Relaxed structures: CaAuAs

A uniaxial stress strained CaAuAs along [1-100]. Positive strain is tensile. Indices refer to the conventional cell of the ordered crystal (P-6m2). The atoms and the rest of the lattice relaxed, so that the only stress is the imposed one.

CaAuAs (P-6m2), relaxed in optB88-vdW (VASP):
{"group": "P-6m2", "cell": {"a": 4.408, "c": 4.102}, "sites": [["As", "1f", "2/3", "1/3", 0.5], ["Au", "1d", "1/3", "2/3", 0.5], ["Ca", "1a", 0, 0, 0]]}

CaAuAs (P-6m2), relaxed in optPBE-vdW (VASP):
{"group": "P-6m2", "cell": {"a": 4.431, "c": 4.143}, "sites": [["As", "1f", "2/3", "1/3", 0.5], ["Au", "1d", "1/3", "2/3", 0.5], ["Ca", "1a", 0, 0, 0]]}

CaAuAs (P-6m2), relaxed in r2SCAN+D3(BJ)-ATM+SOC (our DFT code):
{"group": "P-6m2", "cell": {"a": 4.334, "c": 4.102}, "sites": [["As", "1f", "2/3", "1/3", 0.5], ["Au", "1d", "1/3", "2/3", 0.5], ["Ca", "1a", 0, 0, 0]]}

CaAuAs (P-6m2), +1.5% uniaxial strain along [1-100], relaxed in r2SCAN (our DFT code):
{"group": "Amm2", "cell": {"a": 4.136, "b": 4.322, "c": 7.668}, "sites": [["As", "2b", 0.5, 0, 0.3361], ["Au", "2b", 0.5, 0, 0.665], ["Ca", "2a", 0, 0, 0.9989]]}

CaAuAs (P-6m2), +1.5% uniaxial strain along [1-100], relaxed in PBEsol (our DFT code):
{"group": "Amm2", "cell": {"a": 4.092, "b": 4.291, "c": 7.611}, "sites": [["As", "2b", 0.5, 0, 0.3359], ["Au", "2b", 0.5, 0, 0.6651], ["Ca", "2a", 0, 0, 0.999]]}

CaAuAs (P-6m2), +1.5% uniaxial strain along [1-100], relaxed in optB88-vdW (VASP):
{"group": "Amm2", "cell": {"a": 4.099, "b": 4.364, "c": 7.748}, "sites": [["As", "2b", 0.5, 0, 0.3363], ["Au", "2b", 0.5, 0, 0.6651], ["Ca", "2a", 0, 0, 0.9987]]}

CaAuAs (P-6m2), +1.5% uniaxial strain along [1-100], relaxed in optPBE-vdW (VASP):
{"group": "Amm2", "cell": {"a": 4.14, "b": 4.388, "c": 7.79}, "sites": [["As", "2b", 0.5, 0, 0.3363], ["Au", "2b", 0.5, 0, 0.6651], ["Ca", "2a", 0, 0, 0.9986]]}

CaAuAs (P-6m2), +1.5% uniaxial strain along [1-100], relaxed in r2SCAN+D3(BJ)-ATM+SOC (our DFT code):
{"group": "Amm2", "cell": {"a": 4.097, "b": 4.296, "c": 7.62}, "sites": [["As", "2b", 0.5, 0, 0.3359], ["Au", "2b", 0.5, 0, 0.665], ["Ca", "2a", 0, 0, 0.9991]]}

CaAuAs (P-6m2), +1.5% uniaxial strain along [1-100], relaxed in HSE06 (our DFT code):
{"group": "Amm2", "cell": {"a": 4.143, "b": 4.339, "c": 7.695}, "sites": [["As", "2b", 0.5, 0, 0.3362], ["Au", "2b", 0.5, 0, 0.6653], ["Ca", "2a", 0, 0, 0.9985]]}

CaAuAs (P-6m2), +3% uniaxial strain along [1-100], relaxed in r2SCAN (our DFT code):
{"group": "Amm2", "cell": {"a": 4.135, "b": 4.283, "c": 7.781}, "sites": [["As", "2b", 0.5, 0, 0.339], ["Au", "2b", 0.5, 0, 0.6637], ["Ca", "2a", 0, 0, 0.9972]]}

CaAuAs (P-6m2), +3% uniaxial strain along [1-100], relaxed in PBEsol (our DFT code):
{"group": "Amm2", "cell": {"a": 4.091, "b": 4.252, "c": 7.724}, "sites": [["As", "2b", 0.5, 0, 0.3385], ["Au", "2b", 0.5, 0, 0.6639], ["Ca", "2a", 0, 0, 0.9975]]}

CaAuAs (P-6m2), +3% uniaxial strain along [1-100], relaxed in optB88-vdW (VASP):
{"group": "Amm2", "cell": {"a": 4.099, "b": 4.32, "c": 7.863}, "sites": [["As", "2b", 0.5, 0, 0.3394], ["Au", "2b", 0.5, 0, 0.6638], ["Ca", "2a", 0, 0, 0.9968]]}

CaAuAs (P-6m2), +3% uniaxial strain along [1-100], relaxed in optPBE-vdW (VASP):
{"group": "Amm2", "cell": {"a": 4.14, "b": 4.345, "c": 7.906}, "sites": [["As", "2b", 0.5, 0, 0.3396], ["Au", "2b", 0.5, 0, 0.6639], ["Ca", "2a", 0, 0, 0.9966]]}

CaAuAs (P-6m2), +3% uniaxial strain along [1-100], relaxed in r2SCAN+D3(BJ)-ATM+SOC (our DFT code):
{"group": "Amm2", "cell": {"a": 4.096, "b": 4.257, "c": 7.732}, "sites": [["As", "2b", 0.5, 0, 0.3386], ["Au", "2b", 0.5, 0, 0.6637], ["Ca", "2a", 0, 0, 0.9977]]}

CaAuAs (P-6m2), +3% uniaxial strain along [1-100], relaxed in HSE06 (our DFT code):
{"group": "Amm2", "cell": {"a": 4.147, "b": 4.296, "c": 7.809}, "sites": [["As", "2b", 0.5, 0, 0.3395], ["Au", "2b", 0.5, 0, 0.664], ["Ca", "2a", 0, 0, 0.9965]]}

CaAuAs (P-6m2), +4.5% uniaxial strain along [1-100], relaxed in r2SCAN (our DFT code):
{"group": "Amm2", "cell": {"a": 4.137, "b": 4.244, "c": 7.895}, "sites": [["As", "2b", 0.5, 0, 0.3421], ["Au", "2b", 0.5, 0, 0.6628], ["Ca", "2a", 0, 0, 0.9951]]}

CaAuAs (P-6m2), +4.5% uniaxial strain along [1-100], relaxed in PBEsol (our DFT code):
{"group": "Amm2", "cell": {"a": 4.092, "b": 4.212, "c": 7.836}, "sites": [["As", "2b", 0.5, 0, 0.3415], ["Au", "2b", 0.5, 0, 0.6629], ["Ca", "2a", 0, 0, 0.9956]]}

CaAuAs (P-6m2), +4.5% uniaxial strain along [1-100], relaxed in optB88-vdW (VASP):
{"group": "Amm2", "cell": {"a": 4.104, "b": 4.276, "c": 7.977}, "sites": [["As", "2b", 0.5, 0, 0.3428], ["Au", "2b", 0.5, 0, 0.6629], ["Ca", "2a", 0, 0, 0.9943]]}

CaAuAs (P-6m2), +4.5% uniaxial strain along [1-100], relaxed in optPBE-vdW (VASP):
{"group": "Amm2", "cell": {"a": 4.144, "b": 4.301, "c": 8.021}, "sites": [["As", "2b", 0.5, 0, 0.343], ["Au", "2b", 0.5, 0, 0.6631], ["Ca", "2a", 0, 0, 0.9939]]}

CaAuAs (P-6m2), +4.5% uniaxial strain along [1-100], relaxed in r2SCAN+D3(BJ)-ATM+SOC (our DFT code):
{"group": "Amm2", "cell": {"a": 4.097, "b": 4.22, "c": 7.845}, "sites": [["As", "2b", 0.5, 0, 0.3414], ["Au", "2b", 0.5, 0, 0.6626], ["Ca", "2a", 0, 0, 0.996]]}

CaAuAs (P-6m2), +4.5% uniaxial strain along [1-100], relaxed in HSE06 (our DFT code):
{"group": "Amm2", "cell": {"a": 4.154, "b": 4.254, "c": 7.923}, "sites": [["As", "2b", 0.5, 0, 0.343], ["Au", "2b", 0.5, 0, 0.6633], ["Ca", "2a", 0, 0, 0.9937]]}

CaAuAs (P-6m2), +4.5% uniaxial strain along [1-100], other dimensions held, relaxed in r2SCAN (our DFT code):
{"group": "Amm2", "cell": {"a": 4.14, "b": 4.362, "c": 7.895}, "sites": [["As", "2b", 0.5, 0, 0.3391], ["Au", "2b", 0.5, 0, 0.6641], ["Ca", "2a", 0, 0, 0.9967]]}

CaAuAs (P-6m2), +4.5% uniaxial strain along [1-100], other dimensions held, relaxed in PBEsol (our DFT code):
{"group": "Amm2", "cell": {"a": 4.1, "b": 4.329, "c": 7.836}, "sites": [["As", "2b", 0.5, 0, 0.3385], ["Au", "2b", 0.5, 0, 0.6642], ["Ca", "2a", 0, 0, 0.9972]]}

CaAuAs (P-6m2), +4.5% uniaxial strain along [1-100], other dimensions held, relaxed in optB88-vdW (VASP):
{"group": "Amm2", "cell": {"a": 4.102, "b": 4.407, "c": 7.977}, "sites": [["As", "2b", 0.5, 0, 0.3393], ["Au", "2b", 0.5, 0, 0.6643], ["Ca", "2a", 0, 0, 0.9964]]}

CaAuAs (P-6m2), +4.5% uniaxial strain along [1-100], other dimensions held, relaxed in optPBE-vdW (VASP):
{"group": "Amm2", "cell": {"a": 4.143, "b": 4.431, "c": 8.021}, "sites": [["As", "2b", 0.5, 0, 0.3396], ["Au", "2b", 0.5, 0, 0.6644], ["Ca", "2a", 0, 0, 0.9959]]}

CaAuAs (P-6m2), +4.5% uniaxial strain along [1-100], other dimensions held, relaxed in r2SCAN+D3(BJ)-ATM+SOC (our DFT code):
{"group": "Amm2", "cell": {"a": 4.102, "b": 4.334, "c": 7.845}, "sites": [["As", "2b", 0.5, 0, 0.3386], ["Au", "2b", 0.5, 0, 0.664], ["Ca", "2a", 0, 0, 0.9974]]}

CaAuAs (P-6m2), +4.5% uniaxial strain along [1-100], other dimensions held, relaxed in HSE06 (our DFT code):
{"group": "Amm2", "cell": {"a": 4.144, "b": 4.377, "c": 7.923}, "sites": [["As", "2b", 0.5, 0, 0.3394], ["Au", "2b", 0.5, 0, 0.6649], ["Ca", "2a", 0, 0, 0.9958]]}
